Relaxed structures: BeCdGe2As4

A uniaxial stress strained BeCdGe2As4 along [001]. Positive strain is tensile. The atoms and the rest of the lattice relaxed, so that the only stress is the imposed one.

BeCdGe2As4 (I-4), relaxed in HSE06:
{"group": "I-4", "cell": {"a": 5.659, "c": 11.203}, "sites": [["As", "8g", 0.2251, 0.2498, 0.115], ["Be", "2a", 0, 0, 0], ["Cd", "2d", 0, 0.5, 0.75], ["Ge", "2b", 0, 0, 0.5], ["Ge", "2c", 0, 0.5, 0.25]]}

BeCdGe2As4 (I-4), -2% uniaxial strain along [001], relaxed in HSE06:
{"group": "I-4", "cell": {"a": 5.696, "c": 10.979}, "sites": [["As", "8g", 0.2251, 0.2504, 0.1148], ["Be", "2a", 0, 0, 0], ["Cd", "2d", 0, 0.5, 0.75], ["Ge", "2b", 0, 0, 0.5], ["Ge", "2c", 0, 0.5, 0.25]]}

BeCdGe2As4 (I-4), -2% uniaxial strain along [001], relaxed in PBEsol:
{"group": "I-4", "cell": {"a": 5.671, "c": 10.955}, "sites": [["As", "8g", 0.225, 0.2473, 0.1148], ["Be", "2a", 0, 0, 0], ["Cd", "2d", 0, 0.5, 0.75], ["Ge", "2b", 0, 0, 0.5], ["Ge", "2c", 0, 0.5, 0.25]]}

BeCdGe2As4 (I-4), -2% uniaxial strain along [001], relaxed in r2SCAN:
{"group": "I-4", "cell": {"a": 5.697, "c": 10.981}, "sites": [["As", "8g", 0.2254, 0.2504, 0.115], ["Be", "2a", 0, 0, 0], ["Cd", "2d", 0, 0.5, 0.75], ["Ge", "2b", 0, 0, 0.5], ["Ge", "2c", 0, 0.5, 0.25]]}

BeCdGe2As4 (I-4), -1% uniaxial strain along [001], relaxed in HSE06:
{"group": "I-4", "cell": {"a": 5.677, "c": 11.091}, "sites": [["As", "8g", 0.2251, 0.2501, 0.1149], ["Be", "2a", 0, 0, 0], ["Cd", "2d", 0, 0.5, 0.75], ["Ge", "2b", 0, 0, 0.5], ["Ge", "2c", 0, 0.5, 0.25]]}

BeCdGe2As4 (I-4), -1% uniaxial strain along [001], relaxed in PBEsol:
{"group": "I-4", "cell": {"a": 5.651, "c": 11.066}, "sites": [["As", "8g", 0.2249, 0.247, 0.1149], ["Be", "2a", 0, 0, 0], ["Cd", "2d", 0, 0.5, 0.75], ["Ge", "2b", 0, 0, 0.5], ["Ge", "2c", 0, 0.5, 0.25]]}

BeCdGe2As4 (I-4), -1% uniaxial strain along [001], relaxed in r2SCAN:
{"group": "I-4", "cell": {"a": 5.678, "c": 11.093}, "sites": [["As", "8g", 0.2254, 0.25, 0.1151], ["Be", "2a", 0, 0, 0], ["Cd", "2d", 0, 0.5, 0.75], ["Ge", "2b", 0, 0, 0.5], ["Ge", "2c", 0, 0.5, 0.25]]}

BeCdGe2As4 (I-4), +1% uniaxial strain along [001], relaxed in HSE06:
{"group": "I-4", "cell": {"a": 5.642, "c": 11.315}, "sites": [["As", "8g", 0.2251, 0.2495, 0.115], ["Be", "2a", 0, 0, 0], ["Cd", "2d", 0, 0.5, 0.75], ["Ge", "2b", 0, 0, 0.5], ["Ge", "2c", 0, 0.5, 0.25]]}

BeCdGe2As4 (I-4), +1% uniaxial strain along [001], relaxed in PBEsol:
{"group": "I-4", "cell": {"a": 5.615, "c": 11.29}, "sites": [["As", "8g", 0.2249, 0.2463, 0.115], ["Be", "2a", 0, 0, 0], ["Cd", "2d", 0, 0.5, 0.75], ["Ge", "2b", 0, 0, 0.5], ["Ge", "2c", 0, 0.5, 0.25]]}

BeCdGe2As4 (I-4), +1% uniaxial strain along [001], relaxed in r2SCAN:
{"group": "I-4", "cell": {"a": 5.642, "c": 11.317}, "sites": [["As", "8g", 0.2254, 0.2494, 0.1152], ["Be", "2a", 0, 0, 0], ["Cd", "2d", 0, 0.5, 0.75], ["Ge", "2b", 0, 0, 0.5], ["Ge", "2c", 0, 0.5, 0.25]]}

BeCdGe2As4 (I-4), +2% uniaxial strain along [001], relaxed in HSE06:
{"group": "I-4", "cell": {"a": 5.625, "c": 11.427}, "sites": [["As", "8g", 0.2251, 0.2492, 0.1151], ["Be", "2a", 0, 0, 0], ["Cd", "2d", 0, 0.5, 0.75], ["Ge", "2b", 0, 0, 0.5], ["Ge", "2c", 0, 0.5, 0.25]]}

BeCdGe2As4 (I-4), +2% uniaxial strain along [001], relaxed in PBEsol:
{"group": "I-4", "cell": {"a": 5.597, "c": 11.402}, "sites": [["As", "8g", 0.2249, 0.246, 0.1151], ["Be", "2a", 0, 0, 0], ["Cd", "2d", 0, 0.5, 0.75], ["Ge", "2b", 0, 0, 0.5], ["Ge", "2c", 0, 0.5, 0.25]]}

BeCdGe2As4 (I-4), +2% uniaxial strain along [001], relaxed in r2SCAN:
{"group": "I-4", "cell": {"a": 5.626, "c": 11.429}, "sites": [["As", "8g", 0.2254, 0.249, 0.1153], ["Be", "2a", 0, 0, 0], ["Cd", "2d", 0, 0.5, 0.75], ["Ge", "2b", 0, 0, 0.5], ["Ge", "2c", 0, 0.5, 0.25]]}

BeCdGe2As4 (I-4), +2% uniaxial strain along [001], other dimensions held, relaxed in HSE06:
{"group": "I-4", "cell": {"a": 5.659, "c": 11.427}, "sites": [["As", "8g", 0.2254, 0.2497, 0.1152], ["Be", "2a", 0, 0, 0], ["Cd", "2d", 0, 0.5, 0.75], ["Ge", "2b", 0, 0, 0.5], ["Ge", "2c", 0, 0.5, 0.25]]}

BeCdGe2As4 (I-4), +2% uniaxial strain along [001], other dimensions held, relaxed in PBEsol:
{"group": "I-4", "cell": {"a": 5.633, "c": 11.402}, "sites": [["As", "8g", 0.2252, 0.2464, 0.1152], ["Be", "2a", 0, 0, 0], ["Cd", "2d", 0, 0.5, 0.75], ["Ge", "2b", 0, 0, 0.5], ["Ge", "2c", 0, 0.5, 0.25]]}

BeCdGe2As4 (I-4), +2% uniaxial strain along [001], other dimensions held, relaxed in r2SCAN:
{"group": "I-4", "cell": {"a": 5.66, "c": 11.429}, "sites": [["As", "8g", 0.2257, 0.2495, 0.1154], ["Be", "2a", 0, 0, 0], ["Cd", "2d", 0, 0.5, 0.75], ["Ge", "2b", 0, 0, 0.5], ["Ge", "2c", 0, 0.5, 0.25]]}
